Relaxed structures: WMo2S6

Biaxial strain was applied to WMo2S6 in the (001) plane. Positive strain is tensile. Indices refer to the conventional cell of the ordered crystal (Cm). On the hexagonal axes of the simpler crystal in which Mo and W aren't told apart, (001) is of the type {0001}. The atoms and the rest of the lattice relaxed, so that the only stress is the imposed one.

WMo2S6 (Cm), -1.5% biaxial strain in the (001) plane, relaxed in PBE+D3(BJ) (GPAW):
{"group": "Cm", "cell": {"a": 5.382, "b": 9.322, "c": 6.307, "beta": 106.53}, "sites": [["Mo", "4b", 0.0002, 0.3333, 0.0007], ["S", "2a", 0.0796, 0.5, 0.7388], ["S", "2a", 0.2542, 0.5, 0.2625], ["S", "4b", 0.0796, 0.1667, 0.7388], ["S", "4b", 0.2541, 0.1667, 0.2624], ["W", "2a", 0.0003, 0, 0.0008]]}

WMo2S6 (Cm), +1.5% biaxial strain in the (001) plane, relaxed in PBE+D3(BJ) (GPAW):
{"group": "Cm", "cell": {"a": 5.546, "b": 9.606, "c": 6.231, "beta": 107.26}, "sites": [["Mo", "4b", 0.0002, 0.3333, 0.0007], ["S", "2a", 0.0806, 0.5, 0.7401], ["S", "2a", 0.2543, 0.5, 0.2611], ["S", "4b", 0.0797, 0.1664, 0.7401], ["S", "4b", 0.2534, 0.1664, 0.2611], ["W", "2a", 0.0003, 0, 0.0008]]}

WMo2S6 (Cm), +3% biaxial strain in the (001) plane, relaxed in PBE+D3(BJ) (GPAW):
{"group": "Cm", "cell": {"a": 5.628, "b": 9.748, "c": 6.195, "beta": 107.63}, "sites": [["Mo", "4b", 0.4998, 0.1667, 0.9993], ["S", "2a", 0.2455, 0, 0.7395], ["S", "2a", 0.4188, 0, 0.2593], ["S", "4b", 0.2469, 0.3338, 0.7395], ["S", "4b", 0.4203, 0.3338, 0.2593], ["W", "2a", 0.4997, 0.5, 0.9992]]}

WMo2S6 (Cm), +3% biaxial strain in the (001) plane, other dimensions held, relaxed in PBE+D3(BJ) (GPAW):
{"group": "Cm", "cell": {"a": 5.628, "b": 9.748, "c": 6.284, "beta": 107.37}, "sites": [["Mo", "4b", 0.4998, 0.1667, 0.9993], ["S", "2a", 0.2467, 0, 0.7431], ["S", "2a", 0.4176, 0, 0.2556], ["S", "4b", 0.2482, 0.3338, 0.7431], ["S", "4b", 0.419, 0.3338, 0.2556], ["W", "2a", 0.4997, 0.5, 0.9992]]}
